Relaxed structures from a DFT study of Si on Ti's site in TiO2 (P42/mnm)

They can include metastable forms and reference structures, such as a clean host or a free molecule. Learned potentials proposed many of the starting structures, and made any amorphous part.

A periodic cell (O52SiTi25), relaxed in r2SCAN:
78
Lattice="9.1927 0 -2.9531 0 4.5963 -8.8593 4.5963 9.1927 0" pbc="T T T"
O 8.344 5.447 -10.48
Ti 6.986 6.815 -10.351
O 10.095 8.301 -10.346
O 8.301 10.109 -10.338
Ti 11.542 11.539 -10.344
O 10.099 12.894 -10.344
Ti 4.578 4.605 -8.857
O 1.316 5.916 -8.861
O 6.029 5.974 -8.87
O 10.581 5.988 -8.86
O 3.164 7.756 -8.86
O 7.812 7.777 -8.87
Ti 4.582 9.153 -8.9
Ti 9.175 9.247 -8.852
O 5.99 10.575 -8.86
O 10.61 10.607 -8.863
O 7.798 12.385 -8.861
O 12.409 12.396 -8.855
Si 4.596 13.786 -8.858
Ti 9.193 4.588 -8.822
O 5.447 12.937 -7.527
O 5.503 3.691 -7.377
O 3.698 5.495 -7.392
O 8.305 5.491 -7.402
Ti 2.26 6.862 -7.392
Ti 6.883 6.91 -7.395
O 5.492 8.281 -7.378
O 10.098 8.299 -7.384
O 3.692 10.088 -7.384
O 8.298 10.097 -7.38
O 12.893 10.081 -7.358
Ti 6.803 11.55 -7.4
Ti 11.447 11.497 -7.364
O 3.171 3.213 -5.925
O 7.824 3.179 -5.892
Ti 4.613 4.606 -5.884
Ti 9.22 4.592 -5.875
O 5.998 5.995 -5.904
O 10.605 6.009 -5.893
O 3.189 7.782 -5.919
O 7.796 7.794 -5.905
Ti 4.566 9.2 -5.938
Ti 9.189 9.177 -5.926
O 5.969 10.611 -5.92
O 10.623 10.577 -5.887
O 0.901 3.708 -4.451
Ti 6.995 2.231 -4.411
Ti 2.351 2.29 -4.45
O 5.495 3.692 -4.432
O 10.099 3.703 -4.427
O 3.695 5.491 -4.429
O 8.3 5.51 -4.434
Ti 2.305 6.892 -4.433
Ti 6.91 6.88 -4.416
Ti 11.533 6.917 -4.424
O 5.489 8.298 -4.41
O 10.096 8.294 -4.419
O 8.29 10.098 -4.436
O 8.346 0.852 -4.282
O 1.384 1.393 -2.956
O 5.994 1.405 -2.951
O 7.803 3.215 -2.952
Ti 4.62 4.54 -2.958
O 10.627 6.033 -2.95
O 3.211 7.8 -2.952
Ti 4.609 9.191 -2.987
Ti 9.213 9.185 -2.953
O 3.182 3.184 -2.949
Ti 9.212 4.632 -2.909
O 5.979 6.012 -2.941
O 7.764 7.817 -2.941
O 12.478 7.873 -2.949
O 3.693 0.897 -1.467
Ti 2.249 2.252 -1.472
O 5.49 3.681 -1.473
O 3.698 5.487 -1.466
Ti 6.813 6.968 -1.464
O 5.448 8.342 -1.331

A periodic cell (O52SiTi25, charge +2), relaxed in r2SCAN:
78
Lattice="9.1927 0 -2.9531 0 4.5963 -8.8593 4.5963 9.1927 0" pbc="T T T"
O 8.344 5.493 -10.483
O 10.106 8.224 -10.358
Ti 6.952 6.899 -10.338
O 8.331 10.071 -10.33
Ti 11.497 11.469 -10.263
O 10.095 12.883 -10.34
Ti 4.593 4.662 -8.876
O 6.02 5.979 -8.866
O 10.623 6.009 -8.865
O 3.112 7.704 -8.874
O 7.817 7.767 -8.863
Ti 4.559 9.197 -8.904
O 5.967 10.621 -8.9
O 10.605 10.585 -8.854
O 12.381 12.412 -8.858
Ti 9.247 4.616 -8.833
Ti 9.216 9.128 -8.791
O 7.823 12.378 -8.844
Ti 6.786 11.61 -7.451
O 5.366 12.914 -7.497
O 5.495 3.721 -7.372
O 3.684 5.515 -7.399
O 8.295 5.494 -7.389
Ti 6.864 6.872 -7.363
O 5.482 8.28 -7.387
O 10.104 8.282 -7.357
O 3.689 10.068 -7.381
O 8.289 10.067 -7.407
O 12.874 10.12 -7.383
Ti 11.428 11.569 -7.37
Ti 11.478 6.843 -7.259
Ti 2.448 7.011 -7.205
O 3.158 3.229 -5.959
O 7.809 3.171 -5.887
Ti 4.569 4.587 -5.883
Ti 9.108 4.588 -5.877
O 5.981 6.009 -5.892
O 10.593 5.992 -5.864
O 7.773 7.801 -5.895
Ti 4.694 9.235 -5.945
Ti 9.142 9.259 -5.908
O 5.989 10.614 -5.941
O 10.582 10.604 -5.904
O 3.235 7.821 -5.834
Ti 2.312 2.305 -4.462
O 0.902 3.722 -4.468
Ti 6.895 2.222 -4.393
O 10.084 3.646 -4.422
O 5.484 3.71 -4.428
O 3.69 5.49 -4.412
O 8.292 5.488 -4.42
Ti 11.471 6.911 -4.366
Ti 6.893 6.95 -4.424
O 5.483 8.334 -4.384
O 10.095 8.291 -4.427
O 8.284 10.104 -4.435
O 12.805 9.996 -4.293
O 1.366 1.431 -3.018
O 3.195 3.183 -2.971
O 7.781 3.217 -2.958
Ti 9.265 4.529 -2.96
Ti 4.687 4.636 -2.952
O 12.456 7.836 -2.955
Ti 4.487 9.301 -3.024
O 5.97 1.419 -2.933
O 10.609 5.998 -2.936
O 5.961 6.067 -2.893
O 3.246 7.777 -2.908
O 7.788 7.805 -2.94
Si 13.548 9.138 -2.89
Ti 9.244 9.157 -2.949
Ti 2.352 2.304 -1.589
O 3.715 0.9 -1.489
O 5.491 3.692 -1.467
O 3.667 5.458 -1.462
Ti 7.072 6.798 -1.457
O 5.596 8.651 -1.212
O 1.293 0.755 -0.448

A periodic cell (O52SiTi25, charge +1, atomic moments summing to 0.9 μB), relaxed in r2SCAN:
78
Lattice="9.1927 0 -2.9531 0 4.5963 -8.8593 4.5963 9.1927 0" pbc="T T T"
O 8.345 5.449 -10.482
Ti 6.983 6.822 -10.347
O 10.095 8.298 -10.348
O 8.3 10.111 -10.337
Ti 11.54 11.537 -10.338
O 10.101 12.892 -10.345
Ti 4.58 4.605 -8.856
O 1.31 5.907 -8.861
O 6.028 5.972 -8.869
O 10.581 5.986 -8.86
O 3.164 7.756 -8.861
O 7.813 7.778 -8.87
Ti 4.582 9.15 -8.899
Ti 9.174 9.244 -8.851
O 5.992 10.575 -8.859
O 10.611 10.604 -8.863
O 7.798 12.387 -8.862
O 12.41 12.399 -8.856
Si 4.598 13.787 -8.858
Ti 9.192 4.591 -8.818
O 5.447 12.935 -7.529
O 5.502 3.69 -7.375
O 3.695 5.497 -7.394
O 8.303 5.493 -7.401
Ti 2.261 6.868 -7.386
Ti 6.882 6.909 -7.394
O 5.492 8.281 -7.376
O 10.097 8.297 -7.383
O 3.693 10.092 -7.387
O 8.299 10.099 -7.381
O 12.892 10.084 -7.359
Ti 6.81 11.545 -7.398
Ti 11.447 11.497 -7.365
O 3.171 3.215 -5.924
O 7.823 3.179 -5.891
Ti 4.611 4.607 -5.885
Ti 9.218 4.589 -5.877
O 5.997 5.994 -5.905
O 10.606 6.005 -5.892
O 3.187 7.785 -5.92
O 7.797 7.795 -5.905
Ti 4.569 9.202 -5.935
Ti 9.19 9.176 -5.925
O 5.969 10.611 -5.92
O 10.624 10.574 -5.886
O 0.902 3.705 -4.45
Ti 6.988 2.237 -4.412
Ti 2.35 2.289 -4.449
O 5.495 3.689 -4.43
O 10.099 3.699 -4.424
O 3.695 5.492 -4.43
O 8.301 5.509 -4.436
Ti 2.304 6.893 -4.433
Ti 6.912 6.881 -4.417
Ti 11.531 6.913 -4.43
O 5.49 8.296 -4.411
O 10.099 8.292 -4.416
O 8.291 10.1 -4.438
O 8.346 0.853 -4.281
O 1.383 1.39 -2.955
O 7.802 3.215 -2.952
Ti 4.622 4.543 -2.959
O 3.211 7.803 -2.952
Ti 4.609 9.19 -2.992
Ti 9.212 9.185 -2.954
O 5.995 1.402 -2.95
O 3.181 3.186 -2.948
Ti 9.212 4.635 -2.911
O 5.978 6.01 -2.941
O 10.628 6.034 -2.95
O 7.765 7.819 -2.942
O 12.484 7.883 -2.95
O 3.692 0.899 -1.466
Ti 2.252 2.255 -1.479
O 5.491 3.679 -1.474
O 3.698 5.491 -1.464
Ti 6.815 6.962 -1.468
O 5.447 8.34 -1.329

A periodic cell (O128SiTi63), relaxed in r2SCAN:
192
Lattice="-9.1927 -9.1927 0 9.1927 -9.1927 0 0 -9.1927 11.8124" pbc="T T T"
O -5.988 -10.592 0.001
O 3.195 -10.589 -0.001
Ti -4.591 -9.193 0
Ti 0 -9.193 -0.001
O -7.868 -7.869 -0.001
O -3.194 -7.796 -0.001
O 1.397 -7.796 -0.001
O -1.396 -5.998 -0.001
O 3.194 -5.999 0
Ti -4.596 -4.597 -0.001
Ti -0.001 -4.604 0.001
Ti 4.598 -4.598 -0.001
O -3.173 -3.174 0
O 1.399 -3.204 0
O -1.323 -1.324 -0.001
Si -0.001 -0.002 -0.001
O -0.852 -17.533 1.329
O -8.341 -10.045 1.33
Ti -2.245 -16.141 1.457
Ti 2.267 -16.116 1.461
O -3.69 -14.694 1.473
O 0.897 -14.69 1.47
O -5.502 -12.884 1.474
O -0.898 -12.887 1.478
O 3.698 -12.89 1.47
Ti -2.299 -11.492 1.475
Ti 2.297 -11.489 1.477
Ti 6.929 -11.454 1.458
Ti -6.947 -11.443 1.461
O -3.694 -10.092 1.479
O 0.9 -10.093 1.479
O 5.499 -10.09 1.47
O -5.498 -8.295 1.47
O -0.899 -8.294 1.48
O 3.695 -8.294 1.479
Ti -2.298 -6.898 1.478
Ti 2.301 -6.893 1.477
O -3.697 -5.496 1.47
O 0.899 -5.498 1.479
O -0.897 -3.694 1.471
Ti 0.003 -18.387 2.937
O -3.174 -17.006 2.933
O 1.391 -16.994 2.946
O -1.378 -15.212 2.934
O 3.192 -15.194 2.936
Ti -4.593 -13.789 2.908
Ti 0.003 -13.79 2.949
O -7.814 -12.367 2.936
O 6.001 -12.383 2.936
O -6.018 -10.572 2.936
O 7.803 -10.583 2.946
Ti -4.599 -9.19 2.95
Ti 4.597 -9.195 2.949
Ti 4.599 -13.787 2.953
O -3.194 -12.388 2.954
O 1.399 -12.39 2.954
O -1.396 -10.59 2.957
O 3.198 -10.592 2.954
Ti 0.001 -9.193 2.958
O -3.197 -7.794 2.955
O 1.397 -7.796 2.957
O -1.398 -5.996 2.954
O 3.197 -5.997 2.955
Ti -0.005 -4.596 2.95
O 0.897 -19.281 4.394
O -0.895 -17.489 4.393
O 3.699 -17.482 4.428
Ti -2.308 -16.077 4.415
Ti 2.308 -16.077 4.419
O -3.692 -14.692 4.422
O 0.904 -14.686 4.427
O 5.496 -14.689 4.431
O -5.499 -12.886 4.422
O -0.902 -12.895 4.426
O 3.697 -12.89 4.431
O 8.289 -12.892 4.428
Ti -6.882 -11.502 4.417
Ti -2.295 -11.487 4.43
Ti 2.299 -11.492 4.435
Ti 6.882 -11.502 4.419
O -3.701 -10.095 4.426
O 0.899 -10.091 4.442
O 5.494 -10.096 4.427
O -0.898 -8.294 4.442
O 3.702 -8.29 4.427
Ti -2.298 -6.894 4.435
Ti 2.296 -6.897 4.43
O 0.903 -5.491 4.426
O 1.394 -21.578 5.898
O -1.398 -19.784 5.897
O 3.193 -19.78 5.898
Ti -0.001 -18.386 5.892
O -3.192 -16.991 5.897
O 1.398 -16.987 5.896
O -5.993 -15.187 5.908
O -1.394 -15.193 5.897
O 3.199 -15.187 5.903
Ti -4.594 -13.787 5.89
Ti 0 -13.789 5.905
Ti 4.595 -13.791 5.92
O -3.198 -12.391 5.908
O 1.395 -12.385 5.913
O 5.994 -12.392 5.902
O -1.397 -10.591 5.914
O 3.193 -10.588 5.914
Ti -4.596 -9.193 5.905
Ti 0.001 -9.192 5.919
Ti 4.597 -9.193 5.905
O -3.192 -7.799 5.912
O 1.399 -7.795 5.914
O -1.393 -6.001 5.913
Ti 0.001 -4.597 5.905
O -0.902 -22.087 7.384
Ti -2.295 -20.681 7.38
Ti 2.299 -20.684 7.376
O -3.701 -19.288 7.383
O 0.899 -19.284 7.369
O -5.493 -17.482 7.383
O -0.898 -17.487 7.369
O 3.702 -17.483 7.384
Ti -6.882 -16.076 7.391
Ti -2.299 -16.087 7.375
Ti 2.295 -16.091 7.379
Ti 6.884 -16.077 7.394
O -8.288 -14.687 7.382
O -3.696 -14.688 7.38
O 0.903 -14.684 7.384
O 5.5 -14.693 7.388
O -5.495 -12.89 7.38
O -0.903 -12.892 7.383
O 3.693 -12.886 7.388
Ti -2.306 -11.501 7.391
Ti 2.31 -11.503 7.395
O -3.698 -10.097 7.382
O 0.897 -10.089 7.417
O -0.895 -8.298 7.417
Ti 0.005 -22.982 8.86
O -3.196 -21.581 8.855
O 1.399 -21.583 8.856
O -1.396 -19.783 8.853
O 3.198 -19.784 8.856
Ti -4.596 -18.382 8.861
Ti 0.001 -18.386 8.853
Ti 4.6 -18.388 8.861
O -7.802 -16.995 8.864
O -3.197 -16.986 8.856
O 1.397 -16.989 8.853
O 6.019 -17.007 8.875
O -6.001 -15.195 8.875
O -1.398 -15.188 8.856
O 3.195 -15.191 8.856
O 7.815 -15.212 8.875
Ti -4.599 -13.791 8.857
Ti -0.001 -13.789 8.861
Ti 4.595 -13.791 8.902
O -3.191 -12.385 8.875
O 1.379 -12.367 8.876
O -1.39 -10.585 8.865
O 3.175 -10.572 8.877
Ti 0.002 -9.195 8.875
O 0.898 -23.884 10.339
O -0.898 -22.08 10.331
O 3.698 -22.083 10.34
Ti -2.3 -20.685 10.333
Ti 2.298 -20.681 10.333
O -3.694 -19.284 10.332
O 0.9 -19.285 10.331
O 5.499 -19.283 10.34
O -5.498 -17.489 10.34
O -0.899 -17.486 10.331
O 3.695 -17.487 10.331
Ti -2.296 -16.089 10.333
Ti 2.3 -16.086 10.335
O -3.697 -14.688 10.34
O 0.899 -14.691 10.332
O 5.502 -14.695 10.336
O -0.896 -12.888 10.341
O 3.69 -12.884 10.337
Ti -2.267 -11.465 10.348
Ti -6.929 -16.124 10.351
Ti 6.951 -16.138 10.35
Ti 2.249 -11.44 10.352
O 8.342 -17.534 10.481
O 0.852 -10.045 10.482
O -1.398 -24.374 11.81
Ti 0.002 -22.974 11.81
O -3.193 -21.579 11.811
O 1.397 -21.58 11.811
O -1.396 -19.782 11.811
Ti 4.592 -18.385 11.81
O 5.989 -16.986 11.81
O -6.018 -15.212 11.81

A periodic cell (O128SiTi63, charge +2), relaxed in r2SCAN:
192
Lattice="-9.1927 -9.1927 0 9.1927 -9.1927 0 0 -9.1927 11.8124" pbc="T T T"
Ti -4.551 -13.823 0.046
Ti 0.022 -13.823 -0.001
O -3.179 -12.398 0.005
O 1.403 -12.408 0.001
O -5.958 -10.592 0.028
O -1.381 -10.6 0.005
O 3.202 -10.605 -0.001
Ti 4.587 -9.201 0.004
O -3.181 -7.793 0
O 1.399 -7.793 0.003
O 5.969 -7.784 0.02
O -1.386 -5.99 0.005
O 3.215 -6 0.002
O -3.181 -3.185 0.001
Si 8.965 -9.246 0.067
O -0.841 -17.492 1.334
O -8.419 -10.072 1.369
Ti -2.262 -16.099 1.472
O 0.915 -14.757 1.457
O -3.682 -14.685 1.494
O -5.501 -12.895 1.464
O -0.881 -12.906 1.485
O 3.699 -12.914 1.471
Ti -2.28 -11.497 1.482
Ti 2.303 -11.501 1.476
Ti 6.927 -11.471 1.5
Ti -6.984 -11.413 1.451
O -3.679 -10.086 1.483
O 0.908 -10.095 1.476
O 5.509 -10.098 1.467
O -5.5 -8.279 1.465
O -0.896 -8.297 1.472
O 3.694 -8.303 1.482
Ti -2.288 -6.895 1.484
Ti 2.302 -6.893 1.472
O -3.706 -5.505 1.469
O 0.915 -5.48 1.47
O -0.893 -3.682 1.472
Ti 2.453 -15.976 1.646
O -3.169 -17.005 2.94
O 1.433 -16.983 2.933
O -1.374 -15.212 2.941
Ti -4.622 -13.745 2.938
O -7.801 -12.368 2.944
O 6.024 -12.374 2.94
O -6.028 -10.561 2.928
O 7.799 -10.563 2.949
Ti -0.005 -9.184 2.93
Ti 4.61 -9.2 2.949
O 1.399 -7.79 2.945
O -1.393 -5.992 2.95
O 3.205 -5.991 2.947
Ti 0.009 -4.591 2.95
Ti 0.051 -18.367 2.969
O 3.238 -15.16 3.016
Ti 0.012 -13.796 2.954
Ti 4.688 -13.732 2.952
O -3.191 -12.387 2.954
O 1.412 -12.409 2.957
O -1.384 -10.595 2.958
O 3.205 -10.601 2.953
Ti -4.588 -9.205 2.95
O -3.2 -7.788 2.957
O 0.906 -19.266 4.406
O -0.881 -17.482 4.409
O 3.696 -17.489 4.439
Ti -2.309 -16.079 4.424
O -3.686 -14.683 4.422
O 0.914 -14.701 4.44
O 5.506 -14.666 4.435
O -5.488 -12.873 4.432
O -0.891 -12.902 4.422
O 3.713 -12.873 4.422
O 8.296 -12.88 4.425
Ti -6.877 -11.494 4.422
Ti -2.293 -11.5 4.422
Ti 2.309 -11.494 4.433
O -3.697 -10.101 4.425
O 0.907 -10.094 4.422
O 5.503 -10.101 4.432
O -0.892 -8.296 4.435
O 3.708 -8.292 4.419
Ti -2.298 -6.893 4.435
Ti 2.312 -6.885 4.394
O 0.906 -5.492 4.423
Ti 2.273 -16.13 4.532
Ti 6.928 -11.465 4.459
O 1.396 -21.572 5.895
O -1.383 -19.786 5.915
Ti -4.592 -18.378 5.9
Ti -0.018 -18.39 5.917
O -3.183 -16.987 5.902
O 1.395 -16.991 5.941
O 5.995 -16.982 5.908
O -5.985 -15.186 5.885
O -1.383 -15.189 5.906
O 3.205 -15.188 5.915
O 7.795 -15.184 5.909
Ti -9.185 -13.788 5.902
Ti -4.575 -13.801 5.899
Ti 0.017 -13.794 5.91
Ti 4.569 -13.743 5.899
O -3.18 -12.389 5.917
O 1.397 -12.373 5.919
O 6.003 -12.383 5.906
O -5.99 -10.594 5.908
O -1.381 -10.591 5.901
O 3.186 -10.578 5.921
Ti -4.593 -9.194 5.91
Ti 0.031 -9.223 5.865
O 1.404 -7.804 5.884
Ti -6.902 -16.108 7.315
O -0.9 -22.099 7.396
Ti -2.298 -20.701 7.409
Ti 2.301 -20.693 7.381
O -3.683 -19.291 7.377
O 0.905 -19.287 7.378
O -5.479 -17.48 7.379
O -0.891 -17.489 7.38
O 3.7 -17.487 7.389
Ti -2.279 -16.079 7.382
Ti 2.318 -16.071 7.438
Ti 6.86 -16.046 7.381
O -8.278 -14.688 7.366
O -3.687 -14.685 7.386
O 0.928 -14.662 7.403
O 5.499 -14.671 7.378
O -5.485 -12.899 7.383
O -0.893 -12.882 7.384
O 3.685 -12.883 7.402
Ti -2.27 -11.473 7.366
Ti 2.279 -11.457 7.405
O -3.674 -10.092 7.387
O 0.878 -10.06 7.427
O -0.919 -8.28 7.372
Ti -4.55 -18.38 8.848
O -7.815 -16.976 8.805
O -5.986 -15.201 8.838
Ti -0.1 -9.076 8.801
Ti 0.005 -23.008 8.859
O -3.19 -21.588 8.868
O 1.408 -21.606 8.861
O -1.387 -19.79 8.861
O 3.206 -19.798 8.861
Ti 0.009 -18.394 8.86
Ti 4.595 -18.395 8.861
O -3.173 -16.984 8.857
O 1.403 -16.98 8.868
O 5.997 -16.991 8.854
O -1.384 -15.178 8.861
O 3.215 -15.187 8.877
O 7.819 -15.232 8.873
Ti -4.557 -13.756 8.85
Ti 0.012 -13.757 8.868
Ti 4.638 -13.81 8.857
O -3.183 -12.375 8.862
O 1.364 -12.297 8.928
O -1.338 -10.592 8.89
O 3.201 -10.565 8.873
Ti -6.826 -16.074 10.217
O -0.88 -22.098 10.33
O 3.699 -22.105 10.34
Ti 2.295 -20.702 10.333
O -3.678 -19.293 10.337
O 0.91 -19.291 10.333
O 5.511 -19.287 10.339
O -5.46 -17.477 10.319
O -0.889 -17.489 10.335
O 3.694 -17.494 10.335
Ti -2.273 -16.077 10.336
O -3.7 -14.694 10.339
O 0.919 -14.67 10.336
O 5.5 -14.696 10.333
O -0.914 -12.894 10.344
O 3.721 -12.886 10.343
Ti -2.302 -11.485 10.331
O 0.902 -23.95 10.356
Ti -2.274 -20.693 10.354
Ti 2.303 -16.088 10.362
Ti 6.896 -16.137 10.355
Ti 2.459 -11.544 10.358
O 8.226 -17.592 10.467
O 1.019 -9.732 10.602
O -7.882 -17.637 11.368
O -1.412 -24.376 11.804
Ti -4.565 -18.365 11.806
Ti 0.011 -18.393 11.803
O -6.069 -15.278 11.803
Ti -4.584 -13.784 11.804
Ti 0.006 -13.778 11.806
O 1.385 -12.34 11.773
O -1.33 -10.545 11.799

A periodic cell (O128SiTi63, charge +1, atomic moments summing to 0.9 μB), relaxed in r2SCAN:
192
Lattice="-9.1927 -9.1927 0 9.1927 -9.1927 0 0 -9.1927 11.8124" pbc="T T T"
O -3.195 -12.387 -0.001
O 1.396 -12.388 -0.001
O -5.986 -10.592 0
O -1.395 -10.59 -0.001
O 3.197 -10.59 -0.001
Ti -4.591 -9.193 0
Ti 0.001 -9.193 -0.001
O -7.875 -7.875 0
O -3.196 -7.796 -0.001
O 1.396 -7.796 0
O -1.395 -5.998 0
O 3.196 -5.999 0
Ti -4.596 -4.597 -0.001
Ti -0.001 -4.605 0.001
Ti 4.598 -4.598 -0.001
O -3.174 -3.173 0
O 1.398 -3.205 0.001
O -1.316 -1.319 -0.001
Si 0 -0.001 0
O -0.853 -17.533 1.329
O -8.339 -10.045 1.329
Ti -2.248 -16.139 1.46
Ti 2.269 -16.113 1.465
O -3.688 -14.695 1.473
O 0.9 -14.692 1.469
O -5.503 -12.883 1.474
O -0.899 -12.888 1.479
O 3.697 -12.891 1.471
Ti -2.299 -11.491 1.476
Ti 2.298 -11.49 1.478
Ti 6.927 -11.456 1.462
Ti -6.944 -11.446 1.462
O -3.693 -10.091 1.479
O 0.902 -10.092 1.479
O 5.501 -10.091 1.47
O -5.5 -8.295 1.47
O -0.9 -8.294 1.48
O 3.694 -8.295 1.479
Ti -2.298 -6.898 1.479
Ti 2.301 -6.894 1.477
O -3.696 -5.495 1.47
O 0.9 -5.498 1.479
O -0.899 -3.693 1.47
Ti 0.003 -18.388 2.941
O -3.175 -17.007 2.934
O 1.389 -16.995 2.947
O -1.377 -15.212 2.934
O 3.193 -15.195 2.936
Ti -4.593 -13.79 2.911
O -7.815 -12.368 2.936
O 6.001 -12.383 2.935
O -6.017 -10.572 2.936
O 7.805 -10.583 2.946
Ti 0.003 -13.79 2.951
Ti 4.599 -13.787 2.953
O -3.196 -12.388 2.954
O 1.398 -12.391 2.955
O -1.395 -10.59 2.957
O 3.2 -10.593 2.954
Ti -4.599 -9.19 2.951
Ti 0.001 -9.193 2.957
Ti 4.597 -9.196 2.951
O -3.199 -7.793 2.955
O 1.396 -7.796 2.957
O -1.398 -5.995 2.954
O 3.198 -5.997 2.954
Ti -0.004 -4.596 2.951
O 0.897 -19.281 4.394
O -0.896 -17.49 4.394
O 3.698 -17.482 4.429
Ti -2.308 -16.077 4.417
Ti 2.307 -16.078 4.422
O -3.691 -14.692 4.422
O 0.905 -14.687 4.428
O 5.497 -14.688 4.43
O -5.499 -12.886 4.422
O -0.903 -12.895 4.427
O 3.697 -12.89 4.431
O 8.288 -12.892 4.429
Ti -6.882 -11.502 4.419
Ti -2.295 -11.487 4.429
Ti 2.3 -11.492 4.436
Ti 6.883 -11.502 4.423
O -3.7 -10.095 4.426
O 0.901 -10.091 4.441
O 5.496 -10.097 4.428
O -0.899 -8.295 4.441
O 3.701 -8.291 4.427
Ti -2.298 -6.894 4.436
Ti 2.296 -6.897 4.429
O 0.904 -5.491 4.426
O 1.394 -21.578 5.898
O -1.397 -19.784 5.897
Ti -0.001 -18.386 5.895
O -3.193 -16.991 5.897
O 1.397 -16.988 5.898
O -5.992 -15.187 5.908
O -1.393 -15.194 5.898
O 3.199 -15.188 5.903
Ti -4.594 -13.788 5.893
Ti 0.001 -13.789 5.905
Ti 4.595 -13.791 5.918
O -3.198 -12.391 5.908
O 1.394 -12.385 5.913
O 5.994 -12.392 5.903
O -5.998 -10.588 5.898
O -1.396 -10.591 5.913
O 3.194 -10.588 5.914
Ti -4.596 -9.193 5.905
Ti 0.001 -9.192 5.916
Ti 4.597 -9.193 5.905
O -3.193 -7.798 5.913
O 1.398 -7.795 5.914
O -1.392 -6.001 5.913
Ti 0.001 -4.597 5.905
O -0.903 -22.088 7.385
Ti -2.295 -20.682 7.381
Ti 2.299 -20.684 7.376
O -3.7 -19.288 7.384
O 0.9 -19.284 7.37
O -5.495 -17.482 7.383
O -0.899 -17.488 7.37
O 3.701 -17.484 7.385
Ti -6.882 -16.077 7.388
Ti -2.298 -16.087 7.375
Ti 2.296 -16.092 7.381
Ti 6.884 -16.077 7.393
O -8.287 -14.687 7.382
O -3.695 -14.689 7.381
O 0.904 -14.684 7.384
O 5.501 -14.693 7.389
O -5.495 -12.891 7.381
O -0.904 -12.892 7.383
O 3.692 -12.887 7.389
Ti -2.305 -11.5 7.388
Ti 2.31 -11.503 7.394
O -3.696 -10.097 7.382
O 0.898 -10.089 7.417
O -0.896 -8.298 7.417
Ti 0.005 -22.982 8.859
O -3.197 -21.582 8.857
O 1.399 -21.584 8.857
O -1.395 -19.783 8.854
O 3.2 -19.785 8.856
Ti -4.596 -18.382 8.86
Ti 0.001 -18.386 8.855
Ti 4.6 -18.389 8.86
O -7.804 -16.996 8.865
O -3.199 -16.986 8.857
O 1.396 -16.989 8.854
O 6.019 -17.007 8.875
O -6 -15.196 8.876
O -1.397 -15.188 8.857
O 3.197 -15.191 8.857
O 7.816 -15.212 8.875
Ti -4.598 -13.791 8.858
Ti -0.002 -13.79 8.86
Ti 4.595 -13.791 8.899
O -3.191 -12.384 8.876
O 1.378 -12.367 8.877
O -1.388 -10.584 8.865
O 3.176 -10.572 8.877
Ti 0.001 -9.194 8.871
O 0.9 -23.886 10.341
O -0.899 -22.081 10.332
O 3.697 -22.084 10.341
Ti -2.299 -20.685 10.334
Ti 2.299 -20.681 10.333
O -3.693 -19.284 10.332
O 0.902 -19.285 10.331
O 5.501 -19.284 10.341
O -5.5 -17.488 10.341
O -0.901 -17.486 10.332
O 3.695 -17.488 10.332
Ti -6.926 -16.122 10.348
Ti -2.296 -16.089 10.333
Ti 2.3 -16.087 10.335
Ti 6.947 -16.136 10.349
O -3.696 -14.688 10.34
O 0.9 -14.691 10.332
O 5.504 -14.695 10.337
O -0.898 -12.887 10.342
O 3.689 -12.884 10.338
Ti -2.269 -11.467 10.345
Ti 2.251 -11.443 10.351
O 8.34 -17.534 10.483
O 0.854 -10.046 10.482
O -1.397 -24.374 11.811
Ti 0.002 -22.974 11.811
Ti 4.592 -18.386 11.81
O 5.987 -16.986 11.811
O -6.018 -15.213 11.811

A periodic cell (O52SiTi25, charge +2), relaxed in HSE06:
78
Lattice="9.1927 0 -2.9531 0 4.5963 -8.8593 4.5963 9.1927 0" pbc="T T T"
O 8.334 5.489 -10.479
O 10.106 8.232 -10.362
Ti 6.961 6.905 -10.341
O 8.341 10.065 -10.329
O 10.086 12.894 -10.337
Ti 11.502 11.461 -10.246
Ti 4.594 4.678 -8.872
O 6.018 5.99 -8.862
O 10.626 6.013 -8.859
O 3.097 7.687 -8.872
O 7.813 7.756 -8.865
Ti 4.563 9.209 -8.918
O 5.982 10.627 -8.893
O 10.616 10.592 -8.855
O 12.369 12.4 -8.857
Ti 9.258 4.621 -8.82
Ti 9.215 9.107 -8.771
O 7.814 12.371 -8.841
Ti 6.765 11.639 -7.465
O 5.366 12.919 -7.485
O 5.49 3.723 -7.369
O 3.691 5.504 -7.394
O 8.299 5.489 -7.387
Ti 6.854 6.866 -7.358
O 5.481 8.287 -7.387
O 10.102 8.286 -7.358
O 8.314 10.044 -7.406
O 3.701 10.064 -7.386
O 12.885 10.107 -7.372
Ti 11.414 11.583 -7.364
Ti 11.48 6.831 -7.243
Ti 2.455 7.015 -7.191
O 3.154 3.222 -5.956
Ti 4.712 9.239 -5.959
O 7.795 3.175 -5.889
Ti 4.563 4.577 -5.875
Ti 9.077 4.587 -5.872
O 5.993 6.016 -5.894
O 10.604 6 -5.866
O 7.767 7.79 -5.892
Ti 9.137 9.27 -5.907
O 5.994 10.615 -5.943
O 10.58 10.614 -5.904
O 3.232 7.816 -5.845
Ti 2.31 2.294 -4.47
O 0.891 3.731 -4.475
Ti 6.894 2.21 -4.388
O 5.469 3.721 -4.426
O 10.073 3.653 -4.42
O 3.7 5.487 -4.408
O 8.306 5.478 -4.424
Ti 11.461 6.92 -4.365
Ti 6.894 6.963 -4.429
O 5.479 8.336 -4.395
O 10.092 8.3 -4.421
O 8.287 10.097 -4.438
O 12.784 10 -4.312
O 1.375 1.435 -3.026
O 3.182 3.17 -2.97
O 7.776 3.205 -2.955
Ti 9.285 4.515 -2.967
Ti 4.709 4.653 -2.954
O 12.446 7.839 -2.961
Ti 4.486 9.3 -3.04
O 5.969 1.429 -2.932
O 10.624 6.003 -2.941
O 5.98 6.059 -2.898
O 3.24 7.772 -2.913
O 7.784 7.793 -2.94
Si 13.532 9.146 -2.895
Ti 9.249 9.15 -2.942
Ti 2.363 2.309 -1.605
O 3.716 0.887 -1.485
O 5.484 3.703 -1.464
O 3.684 5.46 -1.458
Ti 7.108 6.766 -1.456
O 5.578 8.691 -1.204
O 1.267 0.747 -0.467
